Cs2V2O3F2 (C2/m)

The starting structure is that of K2Al2O3F2 (C2/m), with Al replaced by V, and K replaced by Cs.

Method
VASP relaxed the atoms and the lattice in PBE+U, with PBE PAW potentials (O, F, V_pv, Cs_sv), a 520 eV cutoff, Gaussian smearing of 0.05 eV, U = 3.25 eV on V d and 3×3×3 k-points along the computed cell's own vectors. r2SCAN was run once at that geometry, with no U, from the same starting spins. The spins are collinear and spin–orbit coupling is left out, so no moment has an orbital part. An atom's moment is the part within a sphere round it, so the atoms' moments needn't add up to the cell's. In a test, such moments on V to Ni lay typically 0.2 to 0.4 μB from measured ordered moments. In a test, a search of spin orders like the one below ended with antiparallel spins for three in four known antiferromagnets, and with parallel ones for seven in eight ferromagnets.

Computing times, on virtual CPUs of a shared server
Method | k-points | Work | Runs | Total CPU time
PBE+U (VASP) | 3×3×3 | 1 cell of 18 atoms, relaxed | 10 | 4.9 h
r2SCAN (VASP) | 3×3×3 | 1 cell of 18 atoms, fixed geometry | 1 | 80 min
A total includes any relaxation, mostly from another method's geometry, and further runs for band edges, spin states, other properties or references, whose cells and meshes can differ.

The PBE+U formation energy is against the pure elements, each relaxed by the same method but with no U on V. It includes the fitted corrections of Wang et al. (2021) that the Materials Project uses: −0.687 eV for each O, −0.462 eV for each F and −1.700 eV for each V. In a test on known compounds, such values lay typically 0.05 eV per atom from measured enthalpies, and over 0.18 in one case of ten. It doesn't show whether the crystal is stable against other compounds.

Structure
The crystal is monoclinic (C2/m). Its 18-atom cell in JSON:
{"lattice_angstrom": [[6.1881, -4.488, -0.0392], [6.1881, 4.488, -0.0392], [-0.1902, 0.0, 7.0985]], "species": ["O", "O", "O", "O", "O", "O", "F", "F", "F", "F", "V", "V", "V", "V", "Cs", "Cs", "Cs", "Cs"], "fractional": [[0.5, 0.0, 0.0], [0.8682, 0.8682, 0.7652], [0.2509, 0.7491, 0.0], [0.0, 0.5, 0.0], [0.7491, 0.2509, 0.0], [0.1318, 0.1318, 0.2348], [0.4407, 0.8166, 0.3745], [0.1834, 0.5593, 0.6255], [0.8166, 0.4407, 0.3745], [0.5593, 0.1834, 0.6255], [0.3253, 0.9299, 0.1386], [0.0701, 0.6747, 0.8614], [0.9299, 0.3253, 0.1386], [0.6747, 0.0701, 0.8614], [0.8375, 0.8375, 0.3479], [0.5918, 0.5918, 0.7346], [0.4082, 0.4082, 0.2654], [0.1625, 0.1625, 0.6521]]}

Spin moments in μB, in the same order of atoms:
PBE+U: 0.00 0.02 0.00 0.00 0.00 −0.02 0.01 −0.01 0.01 −0.01 1.84 −1.84 1.84 −1.84 0.00 0.00 0.00 0.00
r2SCAN: 0.00 0.02 0.00 0.00 0.00 −0.02 0.02 −0.02 0.02 −0.02 1.75 −1.75 1.75 −1.75 0.00 0.00 0.00 0.00

Results
Net spin moment of the 18-atom cell: PBE+U gives 0.00 μB, r2SCAN gives 0.00 μB
Formation energy: PBE+U gives −2.556 eV/atom
Volume: PBE+U gives 21.90 Å³ per atom

In PBE+U the state given has antiparallel spins that cancel, and a gap at the computed k-points. Its spins started with sizes of 3 μB on V. The crystal was first relaxed from a start with parallel spins, and two other patterns of signs were then tried at that geometry. The lower lay 12 meV per atom of V below the first state, so it was relaxed in its turn and is the one given. The first had parallel spins, with a net moment of 8.00 μB for this cell. An order that wasn't tried may lie lower. The relaxation kept the symmetry of the atoms and their starting spins. Any distortions of under 0.02 Å were then averaged out.